Crystal record: La2Zn6Sn3 (P-62m)

This crystal was modelled from La2Zn6Ge3 (P-62m) by replacing Ge by Sn.

Method
r2SCAN: meta-GGA DFT (VASP), gave the structure
PBEsol: plane-wave DFT (VASP), relaxed for itself
PET-OMat-S: machine-learned potential, relaxed for itself

Computing times, on virtual CPUs of a shared Intel Xeon server
Method | k-points | One run
r2SCAN (VASP) | 5×5×8 | 2.2 min on 16 CPUs
PBEsol (VASP) | 5×5×8 | 4 min on 2 CPUs
LAK (VASP) | 5×5×8 | 9.6 min on 4 CPUs
PET-OMat-S | n/a | under 1 s on 1 CPU
One run is the wall time to compute the 11-atom cell from scratch, at fixed geometry with those k-points, plus any analysis of its bands, orbitals and charges, which differs between methods.

The density of states is a broadened average over interpolated bands, and can be 20% or more from the value at the Fermi level itself.

Structure
Hexagonal, P-62m (No. 189), with a = 8.014 Å, c = 4.342 Å
Zn 3g (0, 0.7162, 1/2), 3f (0, 0.1799, 0)
Sn 3g (0, 0.3789, 1/2)
La 2c (1/3, 2/3, 0)

Stability
At 0 K, PET-OMat-S finds a vibration that is very soft or unstable.

Properties
Formation energy (eV/atom): r2SCAN gives −0.410, PBEsol gives −0.378, PET-OMat-S gives −0.377
Volume per atom (Å³): r2SCAN gives 21.96, PBEsol gives 21.23, PET-OMat-S gives 22.45
Bulk modulus (GPa): PET-OMat-S gives 61
Density of states within 0.4 eV of E_F (states/eV per atom): r2SCAN gives 0.20, PBEsol gives 0.22

It has no band gap in r2SCAN. Local-orbital vdW-DF2 in the program SIESTA disagrees on the volume per atom, giving 24.63 Å³.